Relaxed structures: In4AlN5

In In4AlN5, every N atom was replaced by As or Sb. Each began in the structure of In4AlN5, and the atoms and the lattice relaxed within its symmetry.

In4AlN5 (Cm), relaxed in HSE06 (VASP):
{"group": "Cm", "cell": {"a": 11.396, "b": 3.425, "c": 8.429, "beta": 119.49}, "sites": [["Al", "2a", 0.2999, 0.5, 0.2018], ["In", "2a", 0.0073, 0, 0.007], ["In", "2a", 0.0926, 0.5, 0.394], ["In", "2a", 0.2067, 0, 0.8149], ["In", "2a", 0.3952, 0, 0.5861], ["N", "2a", 0.1032, 0.5, 0.6549], ["N", "2a", 0.2191, 0, 0.0812], ["N", "2a", 0.292, 0.5, 0.4212], ["N", "2a", 0.405, 0, 0.8462], ["N", "2a", 0.4789, 0.5, 0.2427]]}

In4AlN5 (Cm), relaxed in SG4 (VASP):
{"group": "Cm", "cell": {"a": 11.394, "b": 3.423, "c": 8.428, "beta": 119.53}, "sites": [["Al", "2a", 0.2994, 0.5, 0.201], ["In", "2a", 0.0077, 0, 0.0074], ["In", "2a", 0.0927, 0.5, 0.3941], ["In", "2a", 0.2069, 0, 0.8155], ["In", "2a", 0.395, 0, 0.5857], ["N", "2a", 0.1033, 0.5, 0.6551], ["N", "2a", 0.2199, 0, 0.0823], ["N", "2a", 0.2916, 0.5, 0.4204], ["N", "2a", 0.4051, 0, 0.8461], ["N", "2a", 0.4784, 0.5, 0.2424]]}

In4AlAs5 (Cm), relaxed in HSE06 (VASP):
{"group": "Cm", "cell": {"a": 14.093, "b": 4.252, "c": 10.414, "beta": 119.46}, "sites": [["Al", "2a", 0.2004, 0, 0.7995], ["As", "2a", 0.0113, 0, 0.7537], ["As", "2a", 0.0977, 0.5, 0.1526], ["As", "2a", 0.204, 0, 0.5655], ["As", "2a", 0.2895, 0.5, 0.932], ["As", "2a", 0.3977, 0, 0.3466], ["In", "2a", 0.1024, 0.5, 0.4084], ["In", "2a", 0.2967, 0.5, 0.191], ["In", "2a", 0.4039, 0, 0.6034], ["In", "2a", 0.4965, 0.5, 0.9972]]}

In4AlAs5 (Cm), relaxed in SG4 (VASP):
{"group": "Cm", "cell": {"a": 14.049, "b": 4.24, "c": 10.38, "beta": 119.5}, "sites": [["Al", "2a", 0.2006, 0, 0.7999], ["As", "2a", 0.0114, 0, 0.7539], ["As", "2a", 0.0976, 0.5, 0.1528], ["As", "2a", 0.2043, 0, 0.5658], ["As", "2a", 0.2892, 0.5, 0.9314], ["As", "2a", 0.3975, 0, 0.3463], ["In", "2a", 0.1025, 0.5, 0.4089], ["In", "2a", 0.2965, 0.5, 0.1904], ["In", "2a", 0.404, 0, 0.6034], ["In", "2a", 0.4963, 0.5, 0.9972]]}

In4AlSb5 (Cm), relaxed in HSE06 (VASP):
{"group": "Cm", "cell": {"a": 15.157, "b": 4.575, "c": 11.197, "beta": 119.49}, "sites": [["Al", "2a", 0.2996, 0.5, 0.2001], ["In", "2a", 0.0027, 0, 0.0022], ["In", "2a", 0.097, 0.5, 0.3973], ["In", "2a", 0.2026, 0, 0.8074], ["In", "2a", 0.3981, 0, 0.593], ["Sb", "2a", 0.102, 0.5, 0.6529], ["Sb", "2a", 0.2084, 0, 0.0646], ["Sb", "2a", 0.2969, 0.5, 0.4374], ["Sb", "2a", 0.4018, 0, 0.8479], ["Sb", "2a", 0.4909, 0.5, 0.2472]]}

In4AlSb5 (Cm), relaxed in SG4 (VASP):
{"group": "Cm", "cell": {"a": 15.085, "b": 4.555, "c": 11.143, "beta": 119.51}, "sites": [["Al", "2a", 0.2994, 0.5, 0.1998], ["In", "2a", 0.0028, 0, 0.0022], ["In", "2a", 0.097, 0.5, 0.3974], ["In", "2a", 0.2028, 0, 0.8079], ["In", "2a", 0.398, 0, 0.5927], ["Sb", "2a", 0.1021, 0.5, 0.6531], ["Sb", "2a", 0.2085, 0, 0.065], ["Sb", "2a", 0.2967, 0.5, 0.4372], ["Sb", "2a", 0.4018, 0, 0.8477], ["Sb", "2a", 0.4908, 0.5, 0.2471]]}
